Ba2ScPd4Sb3 (P-4m2)

The starting structure is a calculated one from the Alexandria database (agm004538234).

How was it computed?
Structure relaxed by r2SCAN in our DFT code. Relaxed separately: the machine-learned potential PET-OMAD-S, the hybrid HSE06 (our DFT code) and the hybrid HSEsol (our DFT code).

Computing times, on virtual CPUs of a shared AMD EPYC server
Method | k-points | One run
r2SCAN (our DFT code) | 7×7×3 | 65 s on 1 CPU
r2SCAN (VASP) | 7×7×3 | not given
r2SCAN+SOC (our DFT code) | 7×7×3 | 1.7 min on 2 CPUs
r2SCAN-L (VASP) | 7×7×3 | not given
HSE06 (our DFT code) | 7×7×3 | 56 s on 8 CPUs
HSEsol (our DFT code) | 7×7×3 | 58 s on 6 CPUs
PET-OMAD-S | n/a | under 1 s on 1 CPU
One run is the wall time to compute the 10-atom cell from scratch, at fixed geometry with those k-points, plus any analysis of its bands, orbitals and charges, which differs between methods.

HSE06 tends to make a metal's bands too wide and its moments too large, so a GGA is often nearer to measurement. HSEsol tends to make a metal's bands too wide and its moments too large, so a GGA is often nearer to measurement. HSEsol is HSE06's screened hybrid on PBEsol in place of PBE. The density of states is a broadened average over interpolated bands, and can be 20% or more from the value at the Fermi level itself. The k-mesh alone can make changes of about 3% in the density of states, so its trend here is hardly resolved.

Where are the atoms?
The crystal is tetragonal (P-4m2). Its primitive cell in extended XYZ format, in Å:
10
Lattice="0 4.6548 0 -4.6548 0 0 0 0 11.1665" pbc="T T T"
Sc 0 0 0
Pd -2.327 2.327 5.583
Pd 0 0 5.583
Pd 0 2.327 9.708
Pd -2.327 0 1.458
Sb -2.327 2.327 0
Sb 0 2.327 6.976
Sb -2.327 0 4.19
Ba 0 2.327 2.937
Ba -2.327 0 8.23

What does the calculation predict?
Property | Method and value
Formation energy (eV/atom) | r2SCAN gives −0.914, PET-OMAD-S gives −0.838, HSE06 gives −1.005
Bulk modulus (GPa) | PET-OMAD-S gives 76, HSE06 gives 76
Density of states within 0.4 eV of E_F (states/eV per atom) | r2SCAN gives 0.54, HSE06 gives 0.43, HSEsol gives 0.42

What is known of its stability?
At 0 K, PBEsol in our DFT code finds a vibration that is very soft or unstable.